Relaxed structures: CaLaAlO4

In CaLaAlO4, one Al atom in 5 was replaced by Zn or Ge. All runs used one cell of 35 atoms, in which the atoms and the lattice relaxed.

Zn substituting for Al in CaLaAlO4 (I4mm), 1 in 5, spin-polarized, relaxed in r2SCAN (VASP):
{"group": "I4", "cell": {"a": 8.297, "c": 12.472}, "sites": [["Al", "8c", 0.0956, 0.2991, 0.1137], ["Ca", "2a", 0, 0, 0.2396], ["Ca", "8c", 0.0977, 0.2956, 0.741], ["La", "2a", 0, 0, 0.9576], ["La", "8c", 0.0995, 0.2989, 0.4551], ["O", "2a", 0, 0, 0.42], ["O", "2a", 0, 0, 0.7746], ["O", "4b", 0, 0.5, 0.0993], ["O", "8c", 0.0975, 0.3007, 0.9296], ["O", "8c", 0.0996, 0.3015, 0.2637], ["O", "8c", 0.1014, 0.8006, 0.1003], ["O", "8c", 0.1019, 0.7922, 0.5965], ["Zn", "2a", 0, 0, 0.6099]]}

Zn substituting for Al in CaLaAlO4 (I4mm), 1 in 5, spin-polarized, relaxed in PBEsol (VASP):
{"group": "I4", "cell": {"a": 8.304, "c": 12.301}, "sites": [["Al", "8c", 0.0958, 0.2992, 0.1112], ["Ca", "2a", 0, 0, 0.2393], ["Ca", "8c", 0.0971, 0.2965, 0.7412], ["La", "2a", 0, 0, 0.9582], ["La", "8c", 0.0997, 0.2984, 0.4556], ["O", "2a", 0, 0, 0.4202], ["O", "2a", 0, 0, 0.7749], ["O", "4b", 0, 0.5, 0.0984], ["O", "8c", 0.0972, 0.2992, 0.931], ["O", "8c", 0.0988, 0.3024, 0.2648], ["O", "8c", 0.1014, 0.8006, 0.1003], ["O", "8c", 0.1015, 0.7919, 0.5964], ["Zn", "2a", 0, 0, 0.6089]]}

Ge substituting for Al in CaLaAlO4 (I4mm), 1 in 5, spin-polarized, relaxed in r2SCAN (VASP):
{"group": "I4", "cell": {"a": 8.291, "c": 12.366}, "sites": [["Al", "8c", 0.0977, 0.2992, 0.11], ["Ca", "2a", 0, 0, 0.2411], ["Ca", "8c", 0.1025, 0.3041, 0.7412], ["Ge", "2a", 0, 0, 0.607], ["La", "2a", 0, 0, 0.9538], ["La", "8c", 0.1023, 0.3039, 0.4525], ["O", "2a", 0, 0, 0.4391], ["O", "2a", 0, 0, 0.7597], ["O", "4b", 0, 0.5, 0.1004], ["O", "8c", 0.0984, 0.2991, 0.2627], ["O", "8c", 0.0994, 0.7995, 0.6013], ["O", "8c", 0.1001, 0.3, 0.9318], ["O", "8c", 0.1012, 0.8006, 0.1003]]}

Ge substituting for Al in CaLaAlO4 (I4mm), 1 in 5, spin-polarized, relaxed in PBEsol (VASP):
{"group": "I4", "cell": {"a": 8.28, "c": 12.252}, "sites": [["Al", "8c", 0.0977, 0.2992, 0.1085], ["Ca", "2a", 0, 0, 0.2415], ["Ca", "8c", 0.1026, 0.3048, 0.7419], ["Ge", "2a", 0, 0, 0.6069], ["La", "2a", 0, 0, 0.954], ["La", "8c", 0.1023, 0.3036, 0.4527], ["O", "2a", 0, 0, 0.4374], ["O", "2a", 0, 0, 0.7611], ["O", "4b", 0, 0.5, 0.1], ["O", "8c", 0.0983, 0.2996, 0.2636], ["O", "8c", 0.0992, 0.7994, 0.6009], ["O", "8c", 0.0999, 0.2998, 0.9321], ["O", "8c", 0.1013, 0.8006, 0.1001]]}
